Relaxed structures from a DFT study of B on O's site in HfO2 (P21/c)

They can include metastable forms and reference structures, such as a clean host or a free molecule. Learned potentials proposed many of the starting structures, and made any amorphous part.

A periodic cell (BHf24O47, charge -3), relaxed in r2SCAN:
72
Lattice="5.9776 -5.1817 -5.2301 5.9776 5.1817 -5.2301 3.3847 0 10.4407" pbc="T T T"
O 8.465 0.835 -7.019
Hf 10.221 -0.218 -6.762
Hf 7.317 -2.811 -6.346
Hf 7.33 2.369 -6.288
O 9.058 -1.757 -6.068
O 6.27 -1.236 -5.281
O 10.808 1.232 -5.323
O 11.363 -1.255 -5.124
O 6.207 3.943 -5.1
O 8.096 -3.48 -4.466
O 8.018 1.788 -4.423
Hf 9.781 -2.374 -4.175
Hf 4.726 -2.341 -4.103
Hf 9.732 2.81 -4.13
Hf 6.823 0.129 -3.703
Hf 11.977 0.231 -3.699
O 8.685 -0.818 -3.485
O 5.233 -4.014 -2.76
O 5.275 1.415 -2.723
O 10.448 1.356 -2.72
B 5.858 -1.37 -2.543
O 10.934 -1.336 -2.51
O 5.822 3.841 -2.496
O 2.483 0.896 -1.862
O 7.624 -4.307 -1.825
O 12.721 0.856 -1.78
O 7.709 0.962 -1.846
Hf 4.299 -0.293 -1.6
Hf 9.321 -0.219 -1.557
Hf 14.452 -0.21 -1.528
Hf 6.399 -2.803 -1.096
Hf 6.443 2.348 -1.115
O 3.01 -1.711 -0.778
O 8.215 -1.738 -0.798
O 8.139 3.486 -0.784
O 4.916 1.248 -0.113
O 9.963 1.252 -0.128
O 10.511 -1.247 0.088
O 5.322 -1.281 0.23
O 7.195 1.708 0.801
O 12.265 1.716 0.808
O 7.187 -3.457 0.88
Hf 8.897 -2.37 1.065
Hf 8.893 2.807 1.087
Hf 5.986 0.21 1.517
Hf 11.133 0.218 1.502
Hf 0.897 0.253 1.536
O 2.609 -0.862 1.837
O 7.727 -0.855 1.782
O 12.827 -0.903 1.789
O 7.713 4.308 1.812
O 9.503 -3.851 2.486
O 4.433 1.346 2.492
O 9.557 1.326 2.474
O 10.044 -1.355 2.649
O 10.004 3.84 2.739
O 4.913 -1.312 2.785
O 6.751 0.882 3.402
Hf 3.339 -0.214 3.713
Hf 8.483 -0.22 3.669
Hf 5.581 2.377 4.131
Hf 5.588 -2.799 4.169
O 7.279 -1.688 4.392
O 7.296 3.461 4.398
O 9.156 -3.921 5.092
O 4.006 1.263 5.101
O 9.08 1.266 5.08
O 4.456 -1.262 5.352
O 6.323 1.719 6.002
Hf 8.056 2.805 6.307
Hf 5.15 0.221 6.762
O 6.719 -0.94 7

A periodic cell (BHf24O47, charge -1), relaxed in r2SCAN:
72
Lattice="5.9776 -5.1817 -5.2301 5.9776 5.1817 -5.2301 3.3847 0 10.4407" pbc="T T T"
O 8.474 0.86 -7.042
Hf 10.224 -0.2 -6.782
Hf 7.336 -2.779 -6.377
Hf 7.312 2.35 -6.277
O 9.063 -1.739 -6.071
O 10.803 1.304 -5.395
O 6.263 -1.273 -5.25
O 11.339 -1.206 -5.122
O 6.196 3.915 -5.113
O 8.091 -3.481 -4.486
O 8.023 1.74 -4.406
Hf 9.76 -2.336 -4.147
Hf 9.736 2.796 -4.121
Hf 6.765 0.182 -3.703
Hf 12.001 0.248 -3.733
O 8.537 -0.87 -3.441
O 3.888 -0.813 -3.36
O 5.291 -4.028 -2.844
O 10.426 1.331 -2.751
B 5.272 -1.297 -2.658
O 5.28 1.457 -2.685
O 10.884 -1.318 -2.521
O 5.832 3.864 -2.494
O 7.609 -4.247 -1.854
O 2.464 0.858 -1.851
O 7.621 0.913 -1.839
O 12.751 0.885 -1.825
Hf 9.291 -0.214 -1.559
Hf 14.461 -0.248 -1.585
Hf 4.173 -0.146 -1.288
Hf 6.302 -2.7 -1.202
Hf 6.459 2.395 -1.101
O 8.095 -1.681 -0.832
O 8.179 3.491 -0.792
O 2.941 -1.659 -0.71
O 9.955 1.256 -0.144
O 4.925 1.337 -0.038
O 10.446 -1.257 0.07
O 5.329 -1.222 0.221
O 7.148 -3.445 0.773
O 7.222 1.72 0.804
O 12.23 1.729 0.8
Hf 8.862 -2.39 1.026
Hf 8.929 2.804 1.08
Hf 0.94 0.202 1.51
Hf 11.095 0.197 1.506
Hf 6.027 0.246 1.561
O 2.624 -0.868 1.846
O 7.722 -0.873 1.801
O 12.812 -0.89 1.783
O 7.731 4.31 1.785
O 9.575 -3.873 2.405
O 9.542 1.315 2.487
O 4.437 1.361 2.506
O 10.034 -1.353 2.65
O 10.071 3.825 2.713
O 4.899 -1.32 2.774
O 6.756 0.881 3.428
Hf 3.329 -0.171 3.709
Hf 8.474 -0.234 3.681
Hf 5.546 -2.802 4.114
Hf 5.569 2.395 4.123
O 7.256 -1.716 4.376
O 7.286 3.471 4.389
O 9.192 -3.962 5.004
O 9.09 1.244 5.11
O 4.02 1.264 5.096
O 4.537 -1.254 5.372
O 6.327 1.722 6.009
Hf 8.087 -2.581 6.147
Hf 8.052 2.822 6.319
Hf 5.221 0.221 6.748

A periodic cell (BHf24O47, charge -1, atomic moments summing to 1.4 μB), relaxed in r2SCAN:
72
Lattice="5.9776 -5.1817 -5.2301 5.9776 5.1817 -5.2301 3.3847 0 10.4407" pbc="T T T"
O 8.469 0.854 -7.024
Hf 10.193 -0.231 -6.765
Hf 7.306 -2.815 -6.332
Hf 7.336 2.4 -6.326
O 9.031 -1.748 -6.059
O 10.809 1.213 -5.311
O 6.235 -1.24 -5.192
O 11.342 -1.265 -5.12
O 6.214 3.941 -5.118
O 8.051 -3.462 -4.435
O 8.052 1.819 -4.437
Hf 9.758 -2.372 -4.16
Hf 9.772 2.831 -4.134
Hf 6.859 0.271 -3.8
Hf 11.961 0.192 -3.672
O 8.62 -0.821 -3.484
O 5.29 1.401 -2.757
O 5.281 -3.945 -2.741
O 10.424 1.35 -2.721
B 5.973 -1.344 -2.493
O 10.89 -1.336 -2.504
O 5.804 3.851 -2.503
O 7.653 0.934 -1.859
O 7.623 -4.352 -1.805
O 12.716 0.843 -1.781
O 2.497 0.873 -1.827
Hf 9.285 -0.224 -1.55
Hf 4.256 -0.232 -1.545
Hf 14.448 -0.217 -1.541
Hf 6.441 2.371 -1.113
Hf 6.42 -2.939 -1.021
O 8.161 -1.754 -0.806
O 3.039 -1.692 -0.8
O 8.161 3.466 -0.805
O 9.97 1.242 -0.13
O 4.887 1.26 -0.124
O 10.475 -1.26 0.099
O 5.354 -1.257 0.173
O 7.191 1.709 0.786
O 12.277 1.723 0.812
O 7.179 -3.476 0.892
Hf 8.899 -2.374 1.078
Hf 8.896 2.802 1.075
Hf 0.901 0.214 1.527
Hf 6.003 0.222 1.516
Hf 11.11 0.211 1.505
O 2.63 -0.853 1.817
O 7.731 -0.859 1.789
O 12.826 -0.881 1.788
O 7.713 4.294 1.811
O 9.541 -3.853 2.486
O 4.434 1.343 2.491
O 9.554 1.333 2.469
O 10.039 -1.346 2.688
O 10.035 3.849 2.715
O 4.934 -1.327 2.755
O 6.747 0.876 3.41
Hf 3.369 -0.226 3.708
Hf 8.467 -0.218 3.672
Hf 5.573 -2.815 4.145
Hf 5.569 2.375 4.134
O 7.288 -1.72 4.398
O 7.286 3.462 4.398
O 9.125 -3.923 5.092
O 4.006 1.248 5.11
O 9.111 1.284 5.059
O 4.493 -1.266 5.347
O 6.32 1.722 6.011
Hf 8.054 -2.394 6.297
Hf 8.034 2.823 6.294
Hf 5.162 0.214 6.753
O 6.854 -0.884 7.007

A periodic cell (BHf24O47, charge +1), relaxed in r2SCAN:
72
Lattice="5.9776 -5.1817 -5.2301 5.9776 5.1817 -5.2301 3.3847 0 10.4407" pbc="T T T"
O 8.469 0.874 -7.098
Hf 10.145 -0.267 -6.768
Hf 7.323 2.392 -6.363
Hf 7.323 -2.861 -6.32
O 8.964 -1.689 -6.012
O 10.84 1.186 -5.367
O 6.172 -1.291 -5.069
O 11.318 -1.298 -5.132
O 6.207 3.91 -5.125
O 8.026 1.693 -4.468
O 8 -3.471 -4.432
Hf 9.739 -2.408 -4.129
Hf 9.686 2.808 -4.13
Hf 6.861 0.207 -3.836
Hf 12.011 0.187 -3.761
O 8.57 -0.897 -3.41
O 5.342 1.324 -2.781
O 10.415 1.294 -2.777
O 5.305 -3.732 -2.734
O 10.95 -1.365 -2.534
O 5.737 3.855 -2.506
O 7.67 0.812 -1.882
O 12.73 0.878 -1.882
O 7.624 -4.257 -1.826
O 2.553 0.892 -1.843
Hf 9.49 -0.221 -1.608
Hf 14.429 -0.245 -1.562
Hf 4.36 -0.201 -1.472
B 6.861 -0.258 -1.274
Hf 6.356 -2.883 -1.072
Hf 6.359 2.314 -1.037
O 8.14 3.415 -0.852
O 3.042 -1.717 -0.81
O 7.825 -1.311 -0.815
O 9.982 1.231 -0.18
O 4.68 1.317 -0.066
O 10.365 -1.311 0.052
O 5.264 -1.402 0.17
O 7.218 -3.473 0.724
O 12.263 1.672 0.731
O 7.153 1.747 0.804
Hf 8.893 2.799 1.037
Hf 8.924 -2.421 1.133
Hf 6.001 0.175 1.418
Hf 0.868 0.213 1.525
Hf 11.088 0.189 1.488
O 2.555 -0.874 1.814
O 7.711 -0.919 1.78
O 12.793 -0.912 1.772
O 7.742 4.311 1.761
O 9.539 1.315 2.426
O 9.572 -3.867 2.475
O 4.423 1.305 2.5
O 4.876 -1.354 2.714
O 10.025 -1.361 2.716
O 10.041 3.84 2.695
O 6.75 0.844 3.339
Hf 8.443 -0.22 3.649
Hf 3.337 -0.232 3.698
Hf 5.553 -2.808 4.075
Hf 5.587 2.298 4.1
O 7.259 -1.726 4.365
O 7.263 3.46 4.392
O 9.114 1.25 5.028
O 9.094 -3.961 5.069
O 3.982 1.253 5.102
O 4.506 -1.271 5.326
O 6.345 1.658 5.965
Hf 7.96 -2.439 6.206
Hf 8.034 2.804 6.275
Hf 5.212 0.181 6.766
O 6.984 -0.905 7.066

A periodic cell (BHf24O47, charge +3), relaxed in r2SCAN:
72
Lattice="5.9776 -5.1817 -5.2301 5.9776 5.1817 -5.2301 3.3847 0 10.4407" pbc="T T T"
O 8.445 0.885 -7.043
Hf 10.109 -0.24 -6.781
Hf 7.27 -2.814 -6.313
Hf 7.288 2.399 -6.342
O 8.976 -1.718 -6.031
O 10.808 1.256 -5.329
O 11.315 -1.254 -5.151
O 6.169 -1.287 -5.055
O 6.228 3.91 -5.146
O 7.996 -3.441 -4.41
O 7.973 1.76 -4.316
Hf 9.718 -2.387 -4.148
Hf 9.661 2.741 -4.132
Hf 6.828 0.173 -3.766
Hf 11.999 0.179 -3.712
O 8.591 -0.804 -3.428
O 5.293 -3.773 -2.746
O 5.337 1.337 -2.733
O 10.372 1.295 -2.727
O 10.916 -1.356 -2.521
O 5.739 3.876 -2.526
O 7.614 -4.412 -1.82
O 12.706 0.846 -1.848
O 2.468 0.866 -1.816
Hf 9.459 -0.211 -1.563
Hf 14.432 -0.238 -1.575
Hf 4.161 -0.137 -1.562
O 7.399 0.567 -1.56
B 6.831 -0.729 -1.269
Hf 6.41 -3.047 -1.117
Hf 6.362 2.461 -1.063
O 7.986 -1.624 -0.912
O 8.191 3.344 -0.928
O 3.173 -1.755 -0.784
O 5.778 -0.975 -0.217
O 9.96 1.234 -0.149
O 4.794 1.307 -0.101
O 10.377 -1.292 0.067
O 12.23 1.697 0.747
O 7.172 -3.477 0.766
O 7.133 1.804 0.822
Hf 8.905 2.788 1.036
Hf 8.88 -2.402 1.116
Hf 0.883 0.186 1.484
Hf 11.069 0.195 1.508
Hf 6.027 0.289 1.541
O 2.614 -0.847 1.746
O 7.754 4.325 1.741
O 12.793 -0.879 1.779
O 7.74 -0.844 1.762
O 9.548 -3.852 2.468
O 4.416 1.332 2.513
O 9.531 1.344 2.468
O 4.933 -1.37 2.58
O 10.018 -1.344 2.726
O 10.071 3.84 2.683
O 6.739 0.853 3.422
Hf 3.386 -0.248 3.647
Hf 8.453 -0.212 3.674
Hf 5.553 -2.811 4.074
Hf 5.568 2.348 4.141
O 7.279 -1.759 4.339
O 7.279 3.454 4.398
O 9.087 -3.957 5.069
O 3.971 1.244 5.103
O 9.139 1.251 5.064
O 4.511 -1.262 5.269
O 6.316 1.7 6.02
Hf 7.943 -2.463 6.195
Hf 8.021 2.809 6.276
Hf 5.132 0.204 6.709
O 6.976 -0.871 7.025

A periodic cell (BHf24O47, charge -2, atomic moments summing to 0.8 μB), relaxed in r2SCAN:
72
Lattice="5.9776 -5.1817 -5.2301 5.9776 5.1817 -5.2301 3.3847 0 10.4407" pbc="T T T"
O 8.465 0.846 -7.016
Hf 10.206 -0.227 -6.759
Hf 7.303 -2.811 -6.331
Hf 7.33 2.388 -6.309
O 9.042 -1.755 -6.065
O 10.808 1.221 -5.316
O 6.254 -1.238 -5.214
O 11.358 -1.262 -5.126
O 6.212 3.945 -5.108
O 8.082 -3.473 -4.451
O 8.039 1.808 -4.424
Hf 9.774 -2.374 -4.171
Hf 4.696 -2.355 -4.084
Hf 9.761 2.826 -4.142
Hf 6.861 0.204 -3.763
Hf 11.967 0.212 -3.686
O 8.683 -0.798 -3.502
O 5.247 -3.987 -2.739
O 5.282 1.41 -2.74
O 10.433 1.359 -2.719
B 5.919 -1.364 -2.515
O 10.919 -1.338 -2.503
O 5.814 3.846 -2.5
O 2.476 0.891 -1.85
O 7.624 -4.342 -1.812
O 7.653 0.908 -1.844
O 12.717 0.851 -1.78
Hf 4.247 -0.251 -1.59
Hf 9.312 -0.225 -1.552
Hf 14.448 -0.211 -1.531
Hf 6.418 -2.893 -1.067
Hf 6.437 2.357 -1.117
O 3.019 -1.692 -0.788
O 8.194 -1.75 -0.805
O 8.153 3.463 -0.806
O 9.971 1.247 -0.129
O 4.899 1.252 -0.124
O 10.496 -1.253 0.098
O 5.357 -1.265 0.168
O 7.194 1.707 0.791
O 12.28 1.72 0.815
O 7.183 -3.467 0.886
Hf 8.894 -2.37 1.072
Hf 8.893 2.805 1.081
Hf 0.897 0.241 1.53
Hf 5.996 0.218 1.509
Hf 11.124 0.216 1.506
O 2.625 -0.857 1.822
O 7.727 -0.859 1.79
O 12.825 -0.893 1.791
O 7.712 4.302 1.808
O 9.509 -3.848 2.489
O 4.436 1.342 2.49
O 9.554 1.332 2.473
O 10.04 -1.347 2.679
O 10.014 3.846 2.726
O 4.934 -1.321 2.756
O 6.751 0.881 3.403
Hf 3.359 -0.228 3.704
Hf 8.471 -0.218 3.676
Hf 5.577 2.375 4.133
Hf 5.589 -2.804 4.162
O 7.289 -1.699 4.412
O 7.293 3.461 4.399
O 9.137 -3.92 5.102
O 4.004 1.255 5.103
O 9.104 1.274 5.072
O 4.47 -1.263 5.342
O 6.324 1.718 6.006
Hf 8.045 2.816 6.303
Hf 5.143 0.224 6.752
O 6.754 -0.916 7.002

A periodic cell (BHf24O47, atomic moments summing to 0.7 μB), relaxed in r2SCAN:
72
Lattice="5.9776 -5.1817 -5.2301 5.9776 5.1817 -5.2301 3.3847 0 10.4407" pbc="T T T"
O 8.475 0.868 -7.091
Hf 10.167 -0.275 -6.778
Hf 7.316 -2.866 -6.325
Hf 7.312 2.377 -6.348
O 8.966 -1.696 -6.016
O 10.825 1.197 -5.39
O 6.182 -1.307 -5.05
O 11.321 -1.292 -5.137
O 6.197 3.896 -5.125
O 8.025 1.686 -4.461
O 8.007 -3.479 -4.438
Hf 9.749 -2.417 -4.146
Hf 9.693 2.805 -4.14
Hf 6.87 0.184 -3.797
Hf 12.018 0.211 -3.783
O 8.587 -0.909 -3.398
O 5.307 -3.865 -2.771
O 5.333 1.309 -2.782
O 10.429 1.299 -2.785
O 10.962 -1.365 -2.54
O 5.743 3.812 -2.509
O 7.728 0.859 -1.871
O 12.726 0.881 -1.877
O 7.611 -4.252 -1.841
O 2.537 0.882 -1.848
Hf 9.516 -0.219 -1.609
Hf 14.426 -0.239 -1.56
Hf 4.387 -0.275 -1.536
B 6.905 -0.221 -1.268
Hf 6.295 -2.833 -1.142
Hf 6.369 2.284 -1.032
O 2.996 -1.707 -0.788
O 7.855 -1.307 -0.817
O 8.136 3.43 -0.831
O 9.995 1.243 -0.175
O 4.697 1.296 -0.073
O 10.375 -1.303 0.053
O 5.267 -1.404 0.173
O 7.192 -3.448 0.709
O 12.264 1.69 0.761
O 7.149 1.773 0.837
Hf 8.895 2.808 1.045
Hf 8.896 -2.407 1.109
Hf 5.998 0.18 1.409
Hf 0.878 0.196 1.509
Hf 11.091 0.197 1.498
O 2.562 -0.891 1.827
O 7.707 -0.911 1.791
O 12.791 -0.92 1.771
O 7.747 4.336 1.757
O 9.539 1.316 2.432
O 9.546 -3.851 2.466
O 4.42 1.31 2.495
O 10.019 -1.355 2.719
O 4.878 -1.349 2.722
O 10.032 3.841 2.7
O 6.744 0.84 3.352
Hf 3.321 -0.225 3.695
Hf 8.437 -0.231 3.666
Hf 5.572 -2.79 4.093
Hf 5.585 2.301 4.095
O 7.271 -1.726 4.394
O 7.265 3.457 4.386
O 9.101 1.237 5.043
O 9.101 -3.966 5.065
O 3.968 1.269 5.09
O 4.498 -1.258 5.328
O 6.327 1.678 5.965
Hf 7.983 -2.434 6.293
Hf 8.038 2.788 6.278
Hf 5.189 0.198 6.762
O 6.935 -0.868 7.014

A periodic cell (BHf24O47, charge +2, atomic moments summing to 0.6 μB), relaxed in r2SCAN:
72
Lattice="5.9776 -5.1817 -5.2301 5.9776 5.1817 -5.2301 3.3847 0 10.4407" pbc="T T T"
O 8.426 0.852 -7.002
Hf 10.158 -0.2 -6.731
Hf 7.277 2.39 -6.328
O 9.028 -1.761 -6.01
O 10.813 1.266 -5.327
O 11.368 -1.232 -5.124
O 6.184 3.893 -5.108
O 6.452 -1.412 -4.794
O 8.041 1.766 -4.402
O 7.952 -3.256 -4.248
Hf 9.907 -2.381 -4.173
Hf 9.796 2.818 -4.162
Hf 11.998 0.267 -3.712
Hf 6.837 0.398 -3.69
B 7.28 -2.084 -3.629
O 8.383 -1.07 -3.4
O 5.183 -3.911 -2.682
O 5.279 1.339 -2.707
O 10.387 1.335 -2.729
O 10.83 -1.303 -2.532
O 5.768 3.846 -2.51
O 7.561 -4.393 -1.779
O 2.46 0.862 -1.757
O 7.613 0.878 -1.83
O 12.739 0.905 -1.823
Hf 4.154 -0.214 -1.494
Hf 9.338 -0.192 -1.48
Hf 14.438 -0.215 -1.543
Hf 6.436 -2.805 -1.162
Hf 6.455 2.403 -1.087
O 3.021 -1.736 -0.816
O 8.153 -1.707 -0.826
O 8.185 3.438 -0.849
O 4.843 1.284 -0.103
O 9.993 1.262 -0.123
O 5.363 -1.229 0.028
O 10.453 -1.247 0.12
O 7.164 -3.431 0.784
O 7.164 1.74 0.787
O 12.282 1.723 0.809
Hf 8.867 -2.382 1.063
Hf 8.89 2.828 1.067
Hf 5.986 0.218 1.485
Hf 11.1 0.228 1.534
Hf 0.83 0.159 1.577
O 2.629 -0.798 1.736
O 12.792 -0.884 1.818
O 7.707 -0.84 1.764
O 7.718 4.323 1.796
O 9.55 -3.844 2.468
O 4.425 1.349 2.483
O 9.521 1.362 2.476
O 4.943 -1.333 2.691
O 10.038 3.858 2.712
O 9.99 -1.316 2.78
O 6.705 0.899 3.377
Hf 8.374 -0.15 3.616
Hf 3.347 -0.204 3.674
Hf 5.601 -2.785 4.145
Hf 10.666 -2.799 4.061
Hf 5.532 2.396 4.136
O 7.256 3.475 4.412
O 7.402 -1.711 4.457
O 9.175 -3.944 5.112
O 9.109 1.189 5.099
O 3.982 1.259 5.091
O 4.512 -1.247 5.325
O 6.291 1.711 6.013
Hf 7.967 2.83 6.299
Hf 8.021 -2.427 6.38
Hf 5.138 0.202 6.737
O 6.919 -0.851 7.047

A periodic cell (BHf24O47, charge +5), relaxed in r2SCAN:
72
Lattice="5.9776 -5.1817 -5.2301 5.9776 5.1817 -5.2301 3.3847 0 10.4407" pbc="T T T"
O 8.491 0.886 -7.044
Hf 10.042 -0.353 -6.657
Hf 7.291 2.4 -6.366
O 8.948 -1.798 -5.943
O 10.862 1.224 -5.439
O 11.294 -1.299 -5.075
O 6.199 3.858 -5.119
O 6.423 -1.361 -4.86
O 8.093 1.742 -4.46
O 7.853 -3.282 -4.238
Hf 9.83 2.792 -4.215
Hf 9.853 -2.438 -4.1
B 7.166 -2.098 -3.742
Hf 11.974 0.161 -3.66
Hf 6.868 0.467 -3.732
O 8.224 -1.153 -3.319
O 6.036 -2.369 -2.818
O 10.363 1.298 -2.777
O 5.293 1.345 -2.693
O 10.756 -1.328 -2.506
O 5.733 3.956 -2.493
O 7.489 -4.423 -1.808
O 12.677 0.838 -1.774
O 7.596 0.874 -1.847
O 2.413 0.838 -1.682
Hf 14.395 -0.252 -1.519
Hf 9.297 -0.2 -1.45
Hf 4.085 -0.147 -1.467
Hf 11.473 2.35 -1.17
Hf 6.444 2.4 -1.054
Hf 6.573 -2.874 -0.856
O 3.037 -1.73 -0.833
O 8.159 3.447 -0.842
O 8.182 -1.729 -0.723
O 4.796 1.269 -0.063
O 9.956 1.25 -0.144
O 5.391 -1.249 -0.019
O 10.464 -1.262 0.155
O 7.158 1.711 0.763
O 12.222 1.724 0.782
O 7.213 -3.506 0.942
Hf 8.879 2.808 1.06
Hf 8.929 -2.369 1.165
Hf 0.943 0.028 1.531
Hf 5.985 0.205 1.496
Hf 11.088 0.207 1.525
O 2.67 -0.823 1.698
O 7.711 -0.836 1.769
O 7.678 4.25 1.85
O 12.803 -0.871 1.854
O 9.541 -3.87 2.528
O 4.386 1.314 2.523
O 9.534 1.342 2.469
O 4.912 -1.356 2.661
O 10.034 3.852 2.696
O 9.993 -1.323 2.795
O 6.693 0.916 3.369
Hf 8.378 -0.088 3.593
Hf 3.35 -0.21 3.705
Hf 10.577 -2.834 4.082
Hf 5.507 2.381 4.175
O 7.335 -1.694 4.364
O 7.23 3.456 4.454
O 3.956 1.238 5.139
O 9.113 1.223 5.092
O 9.066 -3.963 5.211
O 4.508 -1.261 5.309
Hf 7.844 -2.368 6.137
O 6.268 1.7 6.055
Hf 7.947 2.812 6.296
Hf 5.102 0.178 6.739
O 6.995 -0.806 7.074

A periodic cell (BHf24O47, charge +4, atomic moments summing to 0.5 μB), relaxed in r2SCAN:
72
Lattice="5.9776 -5.1817 -5.2301 5.9776 5.1817 -5.2301 3.3847 0 10.4407" pbc="T T T"
O 8.449 0.845 -7.01
Hf 10.097 -0.295 -6.703
Hf 7.278 2.384 -6.35
O 9.011 -1.833 -6.011
O 10.832 1.22 -5.365
O 11.321 -1.285 -5.09
O 6.173 3.865 -5.126
O 6.456 -1.347 -4.938
O 8.041 1.775 -4.422
O 7.836 -3.231 -4.185
Hf 9.788 2.804 -4.176
Hf 9.871 -2.434 -4.131
B 7.23 -1.98 -3.759
Hf 11.965 0.179 -3.658
Hf 6.832 0.448 -3.719
O 8.337 -1.058 -3.425
O 6.128 -1.935 -2.764
O 5.261 1.313 -2.687
O 10.36 1.305 -2.744
O 10.778 -1.335 -2.515
O 5.749 3.861 -2.506
O 7.487 -4.407 -1.797
O 12.686 0.843 -1.774
O 7.588 0.865 -1.836
O 2.424 0.803 -1.68
Hf 14.399 -0.255 -1.529
Hf 4.103 -0.182 -1.476
Hf 9.295 -0.211 -1.464
Hf 6.433 2.383 -1.057
Hf 11.49 2.354 -1.134
Hf 6.509 -2.891 -0.909
O 3.032 -1.758 -0.828
O 8.167 -1.747 -0.763
O 8.152 3.437 -0.834
O 9.952 1.237 -0.131
O 4.809 1.254 -0.07
O 5.36 -1.258 0.017
O 10.457 -1.269 0.134
O 7.151 1.707 0.788
O 12.221 1.718 0.798
O 7.194 -3.496 0.915
Hf 8.912 -2.389 1.127
Hf 8.871 2.797 1.071
Hf 0.851 0.06 1.544
Hf 5.984 0.191 1.508
Hf 11.083 0.195 1.531
O 2.635 -0.803 1.722
O 7.704 -0.86 1.779
O 12.8 -0.876 1.824
O 7.684 4.265 1.838
O 9.553 -3.879 2.507
O 4.397 1.318 2.515
O 9.517 1.327 2.48
O 4.904 -1.355 2.686
O 10.027 3.834 2.699
O 9.992 -1.344 2.763
O 6.693 0.876 3.394
Hf 8.383 -0.137 3.615
Hf 3.324 -0.218 3.693
Hf 10.62 -2.823 4.064
Hf 5.509 2.366 4.162
O 7.355 -1.738 4.405
O 7.228 3.442 4.435
O 3.956 1.225 5.127
O 9.086 1.219 5.1
O 9.111 -3.957 5.174
O 4.498 -1.272 5.318
O 6.258 1.688 6.056
Hf 7.901 -2.434 6.208
Hf 7.937 2.8 6.296
Hf 5.11 0.156 6.743
O 6.977 -0.849 7.071

A periodic cell (BHf24O47, charge -3), relaxed in r2SCAN:
72
Lattice="5.9776 -5.1817 -5.2301 5.9776 5.1817 -5.2301 3.3847 0 10.4407" pbc="T T T"
O 8.51 0.885 -7.03
Hf 10.351 -0.16 -6.77
Hf 7.325 -2.804 -6.296
Hf 7.348 2.392 -6.294
O 9.025 -1.7 -6.045
O 10.691 1.35 -5.303
O 11.295 -1.291 -5.122
O 6.226 -1.23 -5.136
O 6.196 3.932 -5.133
O 8.005 -3.429 -4.387
O 7.999 1.795 -4.357
Hf 9.752 -2.367 -4.156
Hf 9.797 2.832 -4.106
Hf 12.123 0.248 -3.905
Hf 6.864 0.215 -3.691
O 8.592 -0.84 -3.444
O 5.157 -3.8 -2.825
O 5.287 1.282 -2.77
O 10.401 1.313 -2.728
O 5.683 3.693 -2.627
O 10.901 -1.352 -2.534
O 5.79 -1.343 -2.531
O 12.732 0.833 -1.857
O 7.562 0.79 -1.769
O 2.512 0.881 -1.807
Hf 9.355 -0.223 -1.558
Hf 4.258 -0.191 -1.537
Hf 14.455 -0.205 -1.539
B 7.116 -4.871 -1.272
Hf 6.552 2.485 -1.096
Hf 6.416 -2.834 -1.047
O 8.208 -1.783 -0.851
O 8.49 3.068 -0.932
O 3.048 -1.689 -0.801
O 10.041 1.177 -0.098
O 4.893 1.302 -0.138
O 10.499 -1.274 0.098
O 5.324 -1.173 0.103
O 12.29 1.741 0.754
O 7.161 1.825 0.843
O 7.032 -3.147 1.013
Hf 8.896 -2.351 1.07
Hf 8.972 2.76 1.07
Hf 5.987 0.245 1.512
Hf 11.172 0.21 1.522
O 7.808 -0.717 1.721
Hf 0.891 0.181 1.676
O 7.825 4.343 1.718
O 12.841 -0.869 1.755
O 2.664 -0.782 1.786
O 9.553 -3.842 2.47
O 4.426 1.332 2.493
O 9.586 1.344 2.494
O 5.012 -1.369 2.67
O 10.04 -1.342 2.708
O 10.071 3.849 2.733
O 6.747 0.869 3.414
Hf 8.473 -0.201 3.659
Hf 3.209 -0.222 3.755
Hf 5.567 -2.829 4.068
Hf 5.535 2.365 4.107
O 7.305 -1.726 4.331
O 7.283 3.443 4.352
O 9.086 -3.888 5.041
O 4 1.273 5.13
O 9.124 1.253 5.072
O 4.543 -1.256 5.367
O 6.309 1.707 6
Hf 8.036 -2.361 6.257
Hf 8.027 2.78 6.251
Hf 5.135 0.214 6.734
O 6.86 -0.861 7.007

A periodic cell (BHf24O47, charge -1), relaxed in r2SCAN:
72
Lattice="5.9776 -5.1817 -5.2301 5.9776 5.1817 -5.2301 3.3847 0 10.4407" pbc="T T T"
O 8.506 0.865 -7.031
Hf 10.324 -0.198 -6.759
Hf 7.324 -2.811 -6.313
B 13.208 0.06 -6.311
Hf 7.331 2.359 -6.301
O 9.02 -1.73 -6.041
O 10.718 1.296 -5.304
O 6.226 -1.25 -5.135
O 11.269 -1.334 -5.108
O 6.224 3.922 -5.126
O 7.995 -3.446 -4.354
O 8.008 1.756 -4.383
Hf 9.727 -2.353 -4.138
Hf 9.79 2.806 -4.133
Hf 12.059 0.227 -3.827
Hf 6.856 0.194 -3.7
O 8.583 -0.846 -3.421
O 5.257 -3.86 -2.799
O 5.273 1.26 -2.739
O 10.403 1.323 -2.727
O 5.725 3.699 -2.59
O 5.798 -1.38 -2.533
O 10.901 -1.334 -2.522
O 2.504 0.849 -1.805
O 12.719 0.809 -1.807
O 7.61 0.886 -1.788
Hf 4.251 -0.291 -1.539
Hf 9.341 -0.219 -1.539
Hf 14.462 -0.205 -1.546
Hf 6.347 2.327 -1.115
Hf 6.511 -3.045 -1.013
O 8.222 -1.835 -0.86
O 7.854 3.812 -0.898
O 3.033 -1.725 -0.795
O 9.937 1.309 -0.15
O 4.851 1.222 -0.122
O 5.365 -1.253 0.087
O 10.495 -1.206 0.096
O 12.275 1.739 0.761
O 7.191 1.772 0.751
O 7.037 -3.183 1.07
Hf 8.892 -2.359 1.078
Hf 8.922 2.801 1.098
Hf 6.029 0.207 1.477
Hf 11.164 0.224 1.528
Hf 0.895 0.153 1.555
O 7.813 -0.733 1.722
O 12.845 -0.868 1.77
O 2.669 -0.798 1.805
O 7.764 4.319 1.781
O 9.556 -3.856 2.461
O 4.436 1.346 2.488
O 9.564 1.362 2.486
O 4.991 -1.348 2.69
O 10.036 -1.347 2.713
O 10.059 3.838 2.705
O 6.742 0.881 3.387
Hf 8.469 -0.208 3.669
Hf 3.475 -0.105 3.689
Hf 5.597 -2.847 4.074
Hf 5.596 2.418 4.118
O 7.299 -1.72 4.357
O 7.321 3.445 4.389
O 9.104 -3.914 5.061
O 9.115 1.241 5.088
O 4.075 1.311 5.115
O 4.403 -1.245 5.289
O 6.331 1.714 6.019
Hf 8.063 -2.385 6.28
Hf 8.034 2.782 6.279
Hf 5.156 0.217 6.75
O 6.841 -0.904 7.005
